Relaxed structures: TiOF2

Hydrostatic pressure was applied to TiOF2. The atoms and the lattice relaxed at each pressure.

TiOF2 (P4/mmm), at 1.5 GPa, relaxed in LDA (VASP):
{"group": "P4/mmm", "cell": {"a": 3.842, "c": 3.637}, "sites": [["F", "2f", 0, 0.5, 0], ["O", "1b", 0, 0, 0.5], ["Ti", "1a", 0, 0, 0]]}

TiOF2 (P4/mmm), at 3 GPa, relaxed in LDA (VASP):
{"group": "P4/mmm", "cell": {"a": 3.828, "c": 3.629}, "sites": [["F", "2f", 0, 0.5, 0], ["O", "1b", 0, 0, 0.5], ["Ti", "1a", 0, 0, 0]]}

TiOF2 (P4/mmm), at 4.5 GPa, relaxed in LDA (VASP):
{"group": "P4/mmm", "cell": {"a": 3.815, "c": 3.621}, "sites": [["F", "2f", 0, 0.5, 0], ["O", "1b", 0, 0, 0.5], ["Ti", "1a", 0, 0, 0]]}

TiOF2 (P4/mmm), at 6 GPa, relaxed in LDA (VASP):
{"group": "P4/mmm", "cell": {"a": 3.802, "c": 3.614}, "sites": [["F", "2f", 0, 0.5, 0], ["O", "1b", 0, 0, 0.5], ["Ti", "1a", 0, 0, 0]]}
